Relaxed structures: InAl6Sb7

One point defect at a time was put into InAl6Sb7: Al vacancy (site 6 of 6); Sb vacancy (site 1 of 7); Sb vacancy (site 6 of 7). The perfect cell has 42 atoms. Its lattice was held, and the atoms relaxed.

InAl6Sb7 (R3m), relaxed in r2SCAN:
{"group": "R3m", "cell": {"a": 4.406, "c": 75.542}, "sites": [["Al", "3a", 0, 0, 0.286], ["Al", "3a", 0, 0, 0.4269], ["Al", "3a", 0, 0, 0.5724], ["Al", "3a", 0, 0, 0.7133], ["Al", "3a", 0, 0, 0.8587], ["Al", "3a", 0, 0, 0.9997], ["In", "3a", 0, 0, 0.1432], ["Sb", "3a", 0, 0, 0.0351], ["Sb", "3a", 0, 0, 0.1806], ["Sb", "3a", 0, 0, 0.3214], ["Sb", "3a", 0, 0, 0.4621], ["Sb", "3a", 0, 0, 0.6078], ["Sb", "3a", 0, 0, 0.7487], ["Sb", "3a", 0, 0, 0.8941]]}

A neutral Al vacancy (site 6 of 6) in InAl6Sb7 (R3m), 42-atom cell, spin-polarized, relaxed in r2SCAN:
41
Lattice="0 -7.6314 0 6.609 -3.8157 0 2.203 1.2719 25.1805" pbc="T T T"
Al 4.388 -7.642 0.07
Al 6.582 -3.851 0.079
Al 2.159 -3.822 0.079
Sb 4.542 -7.553 2.737
Sb 6.586 -3.953 2.759
Sb 2.072 -3.767 2.759
Al 2.208 -6.381 3.476
Al 4.39 -2.529 3.476
Sb 6.651 -6.335 5.943
Sb 2.232 -6.348 6.173
Sb 4.431 -2.524 6.173
Al 6.639 -8.833 6.947
Al 4.482 -5.097 6.947
Al 2.189 -1.28 6.972
Sb 6.627 -8.876 9.648
Sb 4.439 -5.085 9.648
Sb 2.207 -1.27 9.666
In 4.421 -7.623 10.779
In 2.227 -3.814 10.778
In 6.622 -3.796 10.778
Sb 4.408 -7.63 13.62
Sb 2.211 -3.816 13.619
Sb 6.613 -3.809 13.619
Al 2.207 -6.358 14.503
Al 6.614 -6.357 14.493
Al 4.409 -2.541 14.503
Sb 2.199 -6.364 17.193
Sb 6.606 -6.361 17.185
Sb 4.4 -2.545 17.193
Al 6.604 -8.905 18.079
Al 4.402 -5.091 18.079
Al 2.196 -1.276 18.088
Sb 6.595 -8.91 20.763
Sb 4.393 -5.096 20.763
Sb 2.187 -1.281 20.776
Al 4.395 -7.638 21.659
Al 2.189 -3.831 21.663
Al 6.589 -3.82 21.663
Sb 4.38 -7.647 24.341
Sb 2.176 -3.837 24.346
Sb 6.577 -3.829 24.346

A neutral Al vacancy (site 6 of 6) in InAl6Sb7 (R3m), 42-atom cell, spin-polarized, relaxed in PBEsol (doubtful):
41
Lattice="0 -7.6061 0 6.5871 -3.8031 0 2.1957 1.2677 25.0726" pbc="T T T"
Al 4.35 -7.63 0.105
Al 6.538 -3.857 0.134
Al 2.124 -3.818 0.134
Sb 4.579 -7.498 2.76
Sb 6.549 -4.036 2.816
Sb 1.975 -3.719 2.816
Al 2.193 -6.364 3.429
Al 4.368 -2.525 3.429
Sb 6.667 -6.292 5.743
Sb 2.253 -6.315 6.128
Sb 4.44 -2.497 6.128
Al 6.646 -8.758 6.859
Al 4.521 -5.078 6.859
Al 2.183 -1.275 6.904
Sb 6.614 -8.836 9.562
Sb 4.438 -5.067 9.562
Sb 2.205 -1.262 9.596
In 4.419 -7.59 10.716
In 2.235 -3.801 10.713
In 6.609 -3.77 10.713
Sb 4.398 -7.602 13.547
Sb 2.21 -3.803 13.545
Sb 6.595 -3.791 13.545
Al 2.204 -6.336 14.439
Al 6.598 -6.332 14.424
Al 4.398 -2.53 14.439
Sb 2.191 -6.345 17.126
Sb 6.584 -6.34 17.114
Sb 4.384 -2.537 17.126
Al 6.581 -8.876 18.014
Al 4.387 -5.075 18.014
Al 2.186 -1.273 18.03
Sb 6.566 -8.884 20.694
Sb 4.372 -5.084 20.694
Sb 2.169 -1.283 20.716
Al 4.372 -7.617 21.594
Al 2.176 -3.828 21.602
Al 6.556 -3.808 21.602
Sb 4.342 -7.635 24.272
Sb 2.149 -3.842 24.283
Sb 6.53 -3.824 24.283

A neutral Sb vacancy (site 1 of 7) in InAl6Sb7 (R3m), 42-atom cell, spin-polarized, relaxed in r2SCAN:
41
Lattice="0 -7.6314 0 6.609 -3.8157 0 2.203 1.2719 25.1805" pbc="T T T"
Al 0.429 -7.377 0.087
Sb 4.478 -7.507 2.386
Sb 2.342 -3.806 2.386
Sb 6.681 -3.768 2.671
Al 6.718 -6.377 3.367
Al 4.44 -2.431 3.367
Al 2.335 -6.277 3.453
Sb 2.255 -6.323 6.143
Sb 6.668 -6.348 6.085
Sb 4.439 -2.489 6.085
Al 6.643 -8.876 7.023
Al 4.467 -5.046 6.991
Al 2.238 -1.246 7.023
Sb 6.609 -8.905 9.709
Sb 4.422 -5.072 9.684
Sb 2.196 -1.262 9.709
In 4.403 -7.619 10.811
In 2.207 -3.815 10.811
In 6.604 -3.812 10.853
Sb 4.355 -7.649 13.667
Sb 2.157 -3.841 13.667
Sb 6.556 -3.84 13.712
Al 2.156 -6.38 14.584
Al 6.559 -6.402 14.584
Al 4.339 -2.557 14.584
Sb 2.135 -6.393 17.29
Sb 6.527 -6.445 17.291
Sb 4.286 -2.562 17.291
Al 6.515 -9.011 18.225
Al 4.358 -5.109 18.163
Al 2.058 -1.29 18.225
Sb 6.448 -9.119 20.939
Sb 4.32 -5.131 20.854
Sb 1.93 -1.294 20.939
Al 4.243 -7.706 21.593
Al 2.051 -3.91 21.593
Al 6.33 -3.97 22.325
Sb 4.505 -7.652 24.235
Sb 2.229 -3.71 24.235
Al 6.626 -5.995 24.792
Al 4.724 -2.702 24.792

A neutral Sb vacancy (site 1 of 7) in InAl6Sb7 (R3m), 42-atom cell, spin-polarized, relaxed in PBEsol:
41
Lattice="0 -7.6061 0 6.5871 -3.8031 0 2.1957 1.2677 25.0726" pbc="T T T"
Al 0.379 -7.381 0.048
Sb 4.46 -7.478 2.337
Sb 2.336 -3.798 2.337
Sb 6.655 -3.758 2.648
Al 6.696 -6.363 3.323
Al 4.419 -2.419 3.323
Al 2.328 -6.256 3.414
Sb 6.647 -6.332 6.04
Sb 4.422 -2.477 6.04
Sb 2.246 -6.303 6.104
Al 4.455 -5.028 6.941
Al 6.619 -8.849 6.982
Al 2.228 -1.243 6.982
Sb 4.41 -5.054 9.634
Sb 6.585 -8.88 9.667
Sb 2.184 -1.257 9.667
In 4.389 -7.591 10.768
In 2.202 -3.803 10.768
In 6.581 -3.8 10.824
Sb 4.343 -7.622 13.609
Sb 2.153 -3.828 13.609
Sb 6.537 -3.826 13.667
Al 2.155 -6.355 14.536
Al 6.54 -6.382 14.534
Al 4.325 -2.544 14.534
Sb 2.137 -6.366 17.233
Sb 6.51 -6.429 17.233
Sb 4.269 -2.548 17.233
Al 4.355 -5.085 18.108
Al 6.497 -8.986 18.17
Al 2.048 -1.28 18.17
Sb 4.317 -5.107 20.794
Sb 6.42 -9.114 20.874
Sb 1.899 -1.283 20.874
Al 4.223 -7.688 21.509
Al 2.035 -3.899 21.509
Al 6.308 -3.958 22.302
Sb 4.509 -7.637 24.143
Sb 2.222 -3.676 24.143
Al 6.594 -5.915 24.645
Al 4.756 -2.731 24.645

A neutral Sb vacancy (site 6 of 7) in InAl6Sb7 (R3m), 42-atom cell, spin-polarized, relaxed in r2SCAN:
41
Lattice="0 -7.6314 0 6.609 -3.8157 0 2.203 1.2719 25.1805" pbc="T T T"
Al 4.369 -7.678 0.069
Al 2.074 -3.862 0.117
Al 6.526 -3.948 0.149
Sb 4.333 -7.717 2.758
Sb 1.956 -3.887 2.823
Sb 6.462 -4.075 2.872
Al 2.071 -6.494 3.512
Al 4.25 -2.657 3.512
Al 6.37 -6.592 4.21
Sb 2.226 -6.238 6.155
Sb 4.487 -2.548 6.158
Al 6.612 -8.481 6.602
Al 4.708 -5.22 6.722
Al 2.651 -0.98 7.235
Sb 6.677 -8.724 9.374
Sb 4.536 -5.044 9.451
Sb 2.294 -1.179 9.798
In 2.296 -3.834 10.646
In 6.618 -3.626 10.62
In 4.59 -7.5 10.757
Sb 2.242 -3.797 13.522
Sb 6.63 -3.752 13.504
Sb 4.449 -7.589 13.59
Al 2.22 -6.326 14.449
Al 6.657 -6.307 14.425
Al 4.431 -2.519 14.448
Sb 6.618 -6.345 17.137
Sb 2.198 -6.361 17.155
Sb 4.397 -2.539 17.153
Al 6.601 -8.897 18.048
Al 4.402 -5.089 18.051
Al 2.197 -1.272 18.081
Sb 6.566 -8.929 20.75
Sb 4.369 -5.12 20.753
Sb 2.161 -1.306 20.789
Al 4.365 -7.661 21.677
Al 2.161 -3.868 21.677
Al 6.556 -3.839 21.674
Sb 8.74 -7.743 24.381
Sb 6.506 -3.858 24.377
Sb 4.346 -0.054 24.379
